Relaxed structures: Ge4SSe2Te

One point defect at a time was put into Ge4SSe2Te: Se-on-Ge antisite (site 2 of 4); Ge vacancy (site 4 of 4); Te interstitial. The perfect cell has 32 atoms. Its lattice was held, and the atoms relaxed.

Ge4SSe2Te (R3m), relaxed in PBE (Quantum ESPRESSO):
{"group": "R3m", "cell": {"a": 4.001, "c": 41.659}, "sites": [["Ge", "3a", 0, 0, 0.248], ["Ge", "3a", 0, 0, 0.4897], ["Ge", "3a", 0, 0, 0.747], ["Ge", "3a", 0, 0, 0.9975], ["S", "3a", 0, 0, 0.1282], ["Se", "3a", 0, 0, 0.3812], ["Se", "3a", 0, 0, 0.6318], ["Te", "3a", 0, 0, 0.8767]]}

A neutral Se-on-Ge antisite (site 2 of 4) in Ge4SSe2Te (R3m), 32-atom cell, relaxed in PBE (Quantum ESPRESSO):
{"group": "R3m", "cell": {"a": 8.001, "c": 41.659}, "sites": [["Ge", "3a", 0, 0, 0.4837], ["Ge", "3a", 0, 0, 0.7489], ["Ge", "3a", 0, 0, 0.9992], ["Ge", "9b", 0.0037, 0.5019, 0.9983], ["Ge", "9b", 0.0059, 0.503, 0.49], ["Ge", "9b", 0.0066, 0.5033, 0.7466], ["Ge", "9b", 0.1687, 0.3374, 0.5853], ["S", "3a", 0, 0, 0.1281], ["S", "9b", 0.1795, 0.3591, 0.4607], ["Se", "3a", 0, 0, 0.2329], ["Se", "3a", 0, 0, 0.3813], ["Se", "3a", 0, 0, 0.6329], ["Se", "9b", 0.0004, 0.5002, 0.6329], ["Se", "9b", 0.168, 0.3361, 0.7147], ["Te", "3a", 0, 0, 0.8791], ["Te", "9b", 0.188, 0.376, 0.2095]]}

A neutral Ge vacancy (site 4 of 4) in Ge4SSe2Te (R3m), 32-atom cell, relaxed in PBE (Quantum ESPRESSO):
{"group": "R3m", "cell": {"a": 8.001, "c": 41.659}, "sites": [["Ge", "3a", 0, 0, 0.0085], ["Ge", "3a", 0, 0, 0.2535], ["Ge", "3a", 0, 0, 0.4916], ["Ge", "9b", 0.0021, 0.5011, 0.2484], ["Ge", "9b", 0.0064, 0.5032, 0.9965], ["Ge", "9b", 0.0068, 0.5034, 0.4886], ["Ge", "9b", 0.01, 0.505, 0.7447], ["S", "3a", 0, 0, 0.1258], ["S", "9b", 0.1677, 0.3354, 0.4619], ["Se", "3a", 0, 0, 0.3795], ["Se", "3a", 0, 0, 0.6305], ["Se", "9b", 0.1691, 0.3383, 0.9646], ["Se", "9b", 0.172, 0.3441, 0.7127], ["Te", "3a", 0, 0, 0.8768], ["Te", "9b", 0.0032, 0.5016, 0.8782]]}

A neutral Te interstitial in Ge4SSe2Te (R3m), 32-atom cell, relaxed in PBE (Quantum ESPRESSO):
33
Lattice="8.0011 0 0 4.0006 -6.9292 0 -4.0006 2.3097 -13.8865" pbc="T T T"
Se -0.105 -2.37 -12.21
Se 3.941 -2.338 -12.073
Se -2.124 1.084 -12.121
Se 1.946 1.118 -12.073
Ge 5.94 -3.5 -10.786
Ge 1.898 -3.336 -10.699
Ge 0.06 -0.153 -10.699
Ge 3.974 -0.016 -10.705
S 1.75 -1.299 -9.134
Te 3.866 -4.697 -8.911
S 7.994 -4.704 -8.775
S 5.924 -1.119 -8.775
Ge -0.068 -2.349 -7.596
Ge 3.965 -2.183 -7.518
Ge 2.092 1.061 -7.518
Ge 5.788 1.032 -7.434
S 5.793 -3.584 -6.562
Te 1.972 -3.491 -5.193
Te -0.037 -0.012 -5.193
Te 3.944 -0.033 -5.085
Te 5.984 -3.475 -4.173
Ge 1.914 -1.205 -3.568
Ge 3.722 -4.78 -3.367
Ge 8.269 -4.769 -3.315
Ge 6.005 -0.848 -3.315
Se 5.948 -5.824 -1.501
Se 3.931 -2.331 -1.501
Se 7.939 -2.345 -1.519
Se 9.926 -5.818 -1.309
Ge 5.93 -3.505 -0.171
Ge 3.911 -0.052 -0.083
Ge 1.957 -3.362 -0.039
Ge 0.067 -0.089 -0.039
